Crystal record: Ba4La2Ni6O13 (Fmmm)

The starting structure is that of Ba4La2Cu6O13 (Fmmm), with Cu replaced by Ni.

Method
VASP relaxed the atoms and the lattice in PBE+U, with PBE PAW potentials (O, Ni_pv, Ba_sv_GW, La), a 520 eV cutoff, Gaussian smearing of 0.05 eV, U = 6.2 eV on Ni d and 4×4×4 k-points along the computed cell's own vectors. r2SCAN was run once at that geometry, with no U, from the same starting spins. The spins are collinear and spin–orbit coupling is left out, so no moment has an orbital part. An atom's moment is the part within a sphere round it, so the atoms' moments needn't add up to the cell's. In a test, such moments on V to Ni lay typically 0.2 to 0.4 μB from measured ordered moments. In a test, a search of spin orders like the one below ended with antiparallel spins for three in four known antiferromagnets, and with parallel ones for seven in eight ferromagnets.

Computing times, on virtual CPUs of a shared server
Method | k-points | Work | Runs | Total CPU time
PBE+U (VASP) | 4×4×4 | 1 cell of 25 atoms, relaxed | 4 | 9 h
r2SCAN (VASP) | 4×4×4 | 1 cell of 25 atoms, fixed geometry | 1 | 4.1 h
A total includes any relaxation, mostly from another method's geometry, and further runs for band edges, spin states, other properties or references, whose cells and meshes can differ.

The PBE+U formation energy is against the pure elements, each relaxed by the same method but with no U on Ni. It includes the fitted corrections of Wang et al. (2021) that the Materials Project uses: −0.687 eV for each O and −2.541 eV for each Ni. In a test on known compounds, such values lay typically 0.05 eV per atom from measured enthalpies, and over 0.18 in one case of ten. It doesn't show whether the crystal is stable against other compounds.

Structure
The crystal is orthorhombic, Fmmm (No. 69), with a = 7.969 Å, b = 8.241 Å, c = 23.123 Å. These and the sites are of the conventional cell, and the computed one has 25 atoms.

Element | Site | Position | Spin moment in PBE+U (μB) | Spin moment in r2SCAN (μB)
O | 8i | 0, 0, 0.3214 | 0.07 | 0.10
O | 8i | 0, 0, 0.1861 | 0.07 | 0.10
O | 16j | 1/4, 1/4, 0.1827 | 0.06 | 0.10
O | 16m | 0, 0.2162, 0.0773 | 0.11 | 0.21
O | 4b | 0, 0, 1/2 | 0.11 | 0.16
Ni | 16m | 0, 0.2461, 0.1664 | 1.77 | 1.60
Ni | 8h | 0, 0.2675, 0 | 1.73 | 1.51
Ba | 16n | 0.2565, 0, 0.0963 | 0.00 | 0.00
La | 8d | 1/4, 0, 1/4 | 0.00 | 0.00

Results
Net spin moment of the 25-atom cell: PBE+U gives 12.00 μB, r2SCAN gives 11.57 μB
Formation energy: PBE+U gives −2.234 eV/atom
Volume: PBE+U gives 15.19 Å³ per atom

In PBE+U the state given has parallel spins, and a gap at the computed k-points. Its spins started with sizes of 3 μB on Ni. The crystal was first relaxed from a start with parallel spins, and two other patterns of signs were then tried at that geometry. The first state is the one given. The nearest other had antiparallel spins that cancel, and lay 58 meV per atom of Ni above it. An order that wasn't tried may lie lower. The relaxation kept the symmetry of the atoms and their starting spins. Any distortions of under 0.02 Å were then averaged out.